Relaxed structures: LaZrPd2Sb2

In LaZrPd2Sb2, every La atom was replaced by Y, Ce or Lu. Each began in the structure of LaZrPd2Sb2, and the atoms and the lattice relaxed within its symmetry.

LaZrPd2Sb2 (P-3m1), relaxed in PBEsol (our DFT code):
{"group": "P-3m1", "cell": {"a": 4.557, "c": 7.291}, "sites": [["La", "1a", 0, 0, 0], ["Pd", "2d", "1/3", "2/3", 0.337], ["Sb", "2d", "1/3", "2/3", 0.7379], ["Zr", "1b", 0, 0, 0.5]]}

LaZrPd2Sb2 (P-3m1), relaxed in LDA (VASP):
{"group": "P-3m1", "cell": {"a": 4.526, "c": 7.244}, "sites": [["La", "1a", 0, 0, 0], ["Pd", "2d", "1/3", "2/3", 0.3365], ["Sb", "2d", "1/3", "2/3", 0.7383], ["Zr", "1b", 0, 0, 0.5]]}

YZrPd2Sb2 (P-3m1), unstable to distortion according to a learned potential, relaxed in LDA (VASP):
{"group": "P-3m1", "cell": {"a": 4.527, "c": 6.795}, "sites": [["Pd", "2d", "1/3", "2/3", 0.3169], ["Sb", "2d", "1/3", "2/3", 0.7478], ["Y", "1a", 0, 0, 0], ["Zr", "1b", 0, 0, 0.5]]}

YZrPd2Sb2 (P-3m1), unstable to distortion according to a learned potential, relaxed in r2SCAN (VASP):
{"group": "P-3m1", "cell": {"a": 4.562, "c": 7.106}, "sites": [["Pd", "2d", "1/3", "2/3", 0.3268], ["Sb", "2d", "1/3", "2/3", 0.7499], ["Y", "1a", 0, 0, 0], ["Zr", "1b", 0, 0, 0.5]]}

YZrPd2Sb2 (P-3m1), unstable to distortion according to a learned potential, relaxed in HSE06 (our DFT code):
{"group": "P-3m1", "cell": {"a": 4.57, "c": 7.005}, "sites": [["Pd", "2d", "1/3", "2/3", 0.3284], ["Sb", "2d", "1/3", "2/3", 0.748], ["Y", "1a", 0, 0, 0], ["Zr", "1b", 0, 0, 0.5]]}

CeZrPd2Sb2 (P-3m1), spin-polarized, not the ground state, relaxed in LDA (VASP):
{"group": "P-3m1", "cell": {"a": 4.52, "c": 7.008}, "sites": [["Ce", "1a", 0, 0, 0], ["Pd", "2d", "1/3", "2/3", 0.3287], ["Sb", "2d", "1/3", "2/3", 0.7459], ["Zr", "1b", 0, 0, 0.5]]}

CeZrPd2Sb2 (P-3m1), spin-polarized, not the ground state, relaxed in r2SCAN (VASP) (doubtful):
{"group": "P-3m1", "cell": {"a": 4.582, "c": 7.281}, "sites": [["Ce", "1a", 0, 0, 0], ["Pd", "2d", "1/3", "2/3", 0.3376], ["Sb", "2d", "1/3", "2/3", 0.7445], ["Zr", "1b", 0, 0, 0.5]]}

CeZrPd2Sb2 (P-3m1), spin-polarized, not the ground state, relaxed in HSE06 (our DFT code):
{"group": "P-3m1", "cell": {"a": 4.582, "c": 7.289}, "sites": [["Ce", "1a", 0, 0, 0], ["Pd", "2d", "1/3", "2/3", 0.3387], ["Sb", "2d", "1/3", "2/3", 0.7398], ["Zr", "1b", 0, 0, 0.5]]}

LuZrPd2Sb2 (P-3m1), unstable to distortion according to a learned potential, relaxed in LDA (VASP):
{"group": "P-3m1", "cell": {"a": 4.568, "c": 6.442}, "sites": [["Lu", "1a", 0, 0, 0], ["Pd", "2d", "1/3", "2/3", 0.3007], ["Sb", "2d", "1/3", "2/3", 0.7501], ["Zr", "1b", 0, 0, 0.5]]}

LuZrPd2Sb2 (P-3m1), unstable to distortion according to a learned potential, relaxed in r2SCAN (VASP):
{"group": "P-3m1", "cell": {"a": 4.579, "c": 6.851}, "sites": [["Lu", "1a", 0, 0, 0], ["Pd", "2d", "1/3", "2/3", 0.3159], ["Sb", "2d", "1/3", "2/3", 0.7539], ["Zr", "1b", 0, 0, 0.5]]}

LuZrPd2Sb2 (P-3m1), unstable to distortion according to a learned potential, relaxed in HSE06 (our DFT code):
{"group": "P-3m1", "cell": {"a": 4.591, "c": 6.782}, "sites": [["Lu", "1a", 0, 0, 0], ["Pd", "2d", "1/3", "2/3", 0.3202], ["Sb", "2d", "1/3", "2/3", 0.7509], ["Zr", "1b", 0, 0, 0.5]]}

LuZrPd2Sb2 (P-3m1), held on the lattice of LaZrPd2Sb2, relaxed in PBEsol (our DFT code):
{"group": "P-3m1", "cell": {"a": 4.557, "c": 7.291}, "sites": [["Lu", "1a", 0, 0, 0], ["Pd", "2d", "1/3", "2/3", 0.316], ["Sb", "2d", "1/3", "2/3", 0.7524], ["Zr", "1b", 0, 0, 0.5]]}

LuZrPd2Sb2 (P-3m1), held on the lattice of LaZrPd2Sb2, relaxed in LDA (VASP):
{"group": "P-3m1", "cell": {"a": 4.526, "c": 7.245}, "sites": [["Lu", "1a", 0, 0, 0], ["Pd", "2d", "1/3", "2/3", 0.3172], ["Sb", "2d", "1/3", "2/3", 0.7538], ["Zr", "1b", 0, 0, 0.5]]}

LuZrPd2Sb2 (P-3m1), held on the lattice of LaZrPd2Sb2, relaxed in r2SCAN (VASP):
{"group": "P-3m1", "cell": {"a": 4.584, "c": 7.472}, "sites": [["Lu", "1a", 0, 0, 0], ["Pd", "2d", "1/3", "2/3", 0.3301], ["Sb", "2d", "1/3", "2/3", 0.7553], ["Zr", "1b", 0, 0, 0.5]]}

LuZrPd2Sb2 (P-3m1), held on the lattice of LaZrPd2Sb2, relaxed in HSE06 (our DFT code):
{"group": "P-3m1", "cell": {"a": 4.586, "c": 7.381}, "sites": [["Lu", "1a", 0, 0, 0], ["Pd", "2d", "1/3", "2/3", 0.3379], ["Sb", "2d", "1/3", "2/3", 0.7527], ["Zr", "1b", 0, 0, 0.5]]}
